SnGe3S4 (Cm)

SnGe3S4 was built from SnGe3Te4 (Cm; itself made from GeTe by substitution) by replacing Te by S.

Method
GPAW relaxed the cell in PBEsol, with GPAW's PBE PAW data sets, plane waves to 550 eV, Gaussian smearing of 0.02 eV. That geometry also served for G0W0@PBE (VASP) and the hybrid HSE06 (PySCF).

Computing times, on virtual CPUs of a shared server
Method | k-points | One run
PBEsol (GPAW) | 8×8×2 | 2.4 min on 2 CPUs
r2SCAN (GPAW) | 8×8×2 | 3.3 min on 8 CPUs
HSE06 (PySCF) | 5×5×1 | not given
G0W0@PBE (VASP) | 4×4×1 | not given
One run is the wall time to compute the 8-atom cell from scratch, at fixed geometry with those k-points, plus any analysis of its bands, orbitals and charges, which differs between methods.

The G0W0@PBE k-mesh misses a band edge, which was reached by a step of 0.34 eV along the PBEsol bands. The HSE06 k-mesh misses a band edge, which was reached by a step of 0.34 eV along the PBEsol bands. The formation energy's elemental references include the S8 molecule.

Structure
{"space_group": "Cm (No. 8)", "abc_angstrom": [6.736, 3.819, 12.827], "angles": [90, 100.75, 90], "sites": [["Ge", "2a", 0.0055, 0, 0.0109], ["Ge", "2a", 0.4979, 0, 0.4901], ["Ge", "2a", 0.7555, 0, 0.2505], ["Sn", "2a", 0.2411, 0, 0.7502], ["S", "2a", 0.6032, 0, 0.8951], ["S", "2a", 0.8431, 0, 0.6145], ["S", "2a", 0.0976, 0, 0.3748], ["S", "2a", 0.3512, 0, 0.135]]}

Properties
Property | Method and value
Band gap (eV) | G0W0@PBE gives 0.12, HSE06 gives 0.00
Formation energy (eV/atom) | PBEsol gives −0.335
Volume per atom (Å³) | PBEsol gives 20.26

Local-orbital LDA in the program SIESTA disagrees on the formation energy, giving −0.473 eV/atom. The machine-learned potential SevenNet-l3i5 has no result, as it relaxes the crystal to another structure.